Relaxed structures: Cu2HgSiTe4

In Cu2HgSiTe4, one Hg atom in 5 was replaced by Nb, Ta or Ir. All runs used one cell of 40 atoms, in which the atoms and the lattice relaxed.

Nb substituting for Hg in Cu2HgSiTe4 (I-42m), 1 in 5, spin-polarized, relaxed in r2SCAN:
{"group": "I-4", "cell": {"a": 13.752, "c": 11.859}, "sites": [["Cu", "2c", 0, 0.5, 0.25], ["Cu", "2d", 0, 0.5, 0.75], ["Cu", "8g", 0.098, 0.1997, 0.2488], ["Cu", "8g", 0.1003, 0.199, 0.7496], ["Hg", "8g", 0.1, 0.6991, 0.501], ["Nb", "2a", 0, 0, 0], ["Si", "2b", 0, 0, 0.5], ["Si", "8g", 0.1015, 0.7001, 0.0014], ["Te", "8g", 0.0369, 0.3463, 0.1349], ["Te", "8g", 0.0462, 0.8618, 0.3664], ["Te", "8g", 0.052, 0.8441, 0.8682], ["Te", "8g", 0.0635, 0.3542, 0.6366], ["Te", "8g", 0.2388, 0.7453, 0.138]]}

Nb substituting for Hg in Cu2HgSiTe4 (I-42m), 1 in 5, spin-polarized, relaxed in PBEsol (doubtful):
{"group": "I-4", "cell": {"a": 13.615, "c": 11.779}, "sites": [["Cu", "2c", 0, 0.5, 0.25], ["Cu", "2d", 0, 0.5, 0.75], ["Cu", "8g", 0.0977, 0.2007, 0.2486], ["Cu", "8g", 0.1, 0.1985, 0.7494], ["Hg", "8g", 0.1003, 0.6995, 0.5017], ["Nb", "2a", 0, 0, 0], ["Si", "2b", 0, 0, 0.5], ["Si", "8g", 0.1017, 0.7007, 0.0004], ["Te", "8g", 0.0378, 0.3471, 0.1351], ["Te", "8g", 0.0462, 0.8605, 0.3656], ["Te", "8g", 0.0511, 0.8486, 0.868], ["Te", "8g", 0.0619, 0.3535, 0.6381], ["Te", "8g", 0.2397, 0.7458, 0.1397]]}

Ta substituting for Hg in Cu2HgSiTe4 (I-42m), 1 in 5, spin-polarized, relaxed in r2SCAN:
{"group": "I-4", "cell": {"a": 13.737, "c": 11.876}, "sites": [["Cu", "2c", 0, 0.5, 0.25], ["Cu", "2d", 0, 0.5, 0.75], ["Cu", "8g", 0.0971, 0.2007, 0.2485], ["Cu", "8g", 0.1008, 0.1982, 0.7492], ["Hg", "8g", 0.1, 0.699, 0.5024], ["Si", "2b", 0, 0, 0.5], ["Si", "8g", 0.1018, 0.7005, 0.001], ["Ta", "2a", 0, 0, 0], ["Te", "8g", 0.037, 0.3469, 0.134], ["Te", "8g", 0.0459, 0.8613, 0.3674], ["Te", "8g", 0.0509, 0.8488, 0.8699], ["Te", "8g", 0.0635, 0.3539, 0.6373], ["Te", "8g", 0.239, 0.7451, 0.1386]]}

Ta substituting for Hg in Cu2HgSiTe4 (I-42m), 1 in 5, spin-polarized, relaxed in PBEsol:
{"group": "I-4", "cell": {"a": 13.614, "c": 11.802}, "sites": [["Cu", "2c", 0, 0.5, 0.25], ["Cu", "2d", 0, 0.5, 0.75], ["Cu", "8g", 0.0967, 0.2008, 0.2481], ["Cu", "8g", 0.1009, 0.1984, 0.7487], ["Hg", "8g", 0.1006, 0.6993, 0.5024], ["Si", "2b", 0, 0, 0.5], ["Si", "8g", 0.1021, 0.7006, 0.0008], ["Ta", "2a", 0, 0, 0], ["Te", "8g", 0.038, 0.3475, 0.1349], ["Te", "8g", 0.0463, 0.8603, 0.3663], ["Te", "8g", 0.05, 0.8505, 0.8682], ["Te", "8g", 0.0617, 0.3534, 0.6382], ["Te", "8g", 0.2401, 0.7453, 0.1405]]}

Ir substituting for Hg in Cu2HgSiTe4 (I-42m), 1 in 5, relaxed in r2SCAN:
{"group": "I-4", "cell": {"a": 13.709, "c": 11.714}, "sites": [["Cu", "2c", 0, 0.5, 0.25], ["Cu", "2d", 0, 0.5, 0.75], ["Cu", "8g", 0.0946, 0.1978, 0.7579], ["Cu", "8g", 0.1006, 0.1945, 0.2415], ["Hg", "8g", 0.1002, 0.7017, 0.4987], ["Ir", "2a", 0, 0, 0], ["Si", "2b", 0, 0, 0.5], ["Si", "8g", 0.1033, 0.6979, 0.0015], ["Te", "8g", 0.0372, 0.3462, 0.1346], ["Te", "8g", 0.0455, 0.8636, 0.3621], ["Te", "8g", 0.0509, 0.8487, 0.8852], ["Te", "8g", 0.061, 0.3514, 0.6384], ["Te", "8g", 0.24, 0.7446, 0.1398]]}

Ir substituting for Hg in Cu2HgSiTe4 (I-42m), 1 in 5, relaxed in PBEsol:
{"group": "I-4", "cell": {"a": 13.582, "c": 11.642}, "sites": [["Cu", "2c", 0, 0.5, 0.25], ["Cu", "2d", 0, 0.5, 0.75], ["Cu", "8g", 0.0948, 0.1977, 0.7574], ["Cu", "8g", 0.1009, 0.1948, 0.2423], ["Hg", "8g", 0.1003, 0.7017, 0.4984], ["Ir", "2a", 0, 0, 0], ["Si", "2b", 0, 0, 0.5], ["Si", "8g", 0.1032, 0.6979, 0.0009], ["Te", "8g", 0.0383, 0.3462, 0.1357], ["Te", "8g", 0.0457, 0.8627, 0.3607], ["Te", "8g", 0.0506, 0.8495, 0.8832], ["Te", "8g", 0.0595, 0.3508, 0.6397], ["Te", "8g", 0.2407, 0.7452, 0.1405]]}
